Ti2Fe3S4 (Cm)

This crystal was derived from Ti5S4 (I4/m) by replacing 60% of the Ti by Fe in an ordered pattern.

How was it computed?
Our DFT code relaxed the cell in r2SCAN, with our DFT code's soft PAW datasets, plane waves to 500 eV, Gaussian smearing of 0.1 eV. That geometry also served for optB86b-vdW+SOC (VASP). A copy was also relaxed with PBEsol (our DFT code).

Computing times, on virtual CPUs of a shared AMD EPYC server
Method | k-points | One run
r2SCAN (our DFT code) | 9×9×9 | 4.2 min on 2 CPUs
PBEsol (our DFT code) | 9×9×9 | 2.4 min on 2 CPUs
optB86b-vdW+SOC (VASP) | 9×9×9 | not given
r2SCAN (our DFT code, second run) | 9×9×9 | 2.8 min on 2 CPUs
HSE06 (VASP) | 5×5×5 | not given
PBEsol+DMFT (w2dynamics) | 10×10×10 | not given
One run is the wall time to compute the 9-atom cell from scratch, at fixed geometry with those k-points, plus any analysis of its bands, orbitals and charges, which differs between methods. DMFT's k-points and times are for primitive cells, which can have fewer atoms, and one run covers its bands and all the iterations of its loop.

r2SCAN tends to overstate a metal's moments. The formation energy's elemental references include the S8 molecule. Bulk Ti2Fe3S4 was computed with parallel spins. At its relaxed geometry under PBEsol, the lower of two antiparallel starts ends about 55 meV per magnetic atom higher, and no other order was tried. That test may not hold for r2SCAN, which finds much larger moments.

Where are the atoms?
The crystal is monoclinic (Cm). Its primitive cell in extended XYZ format, in Å:
9
Lattice="0 0 -3.3878 4.4531 -4.581 -1.6939 -4.5544 -4.6832 1.6939" pbc="T T T"
S -2.142 -4.049 -1.694
S 2.043 -5.163 -1.694
S 0.59 -2.408 -3.388
S -0.637 -6.845 0
Ti -0.036 -0.085 0
Ti 1.087 -7.347 -1.694
Fe -1.223 -1.878 -1.694
Fe 2.678 -3.48 -3.388
Fe -2.765 -5.802 0

What is known of its stability?
At 0 K, r2SCAN finds no imaginary vibration at the zone centre.

What does the calculation predict?
Property | Method and value
Formation energy (eV/atom) | PBEsol gives −0.811
Spin moment per atom (μB) | PBEsol gives 0.63, optB86b-vdW+SOC gives 0.80
Volume per atom (Å³) | PBEsol gives 13.96
Bulk modulus (GPa) | PBEsol gives 102

The machine-learned potential PET-OMat-S disagrees on the volume per atom, giving 15.20 Å³. The hybrid HSE06 in our DFT code has no result, as its electronic state failed the program's own checks. Dynamical mean-field theory (PBEsol+DMFT in w2dynamics; U = 6.6 eV and J = 0.82 eV on Fe d; U = 3.7 eV and J = 0.57 eV on Ti d; a static U of 3 eV on S p) describes the paramagnet at 600 K. Such results depend on U and J, and some true Mott insulators stay metals. The paramagnet is a bad metal, in which d electrons of Fe scatter too strongly to form quasiparticles, so it has no mass enhancement. It has unscreened d moments of up to 2.4 μB.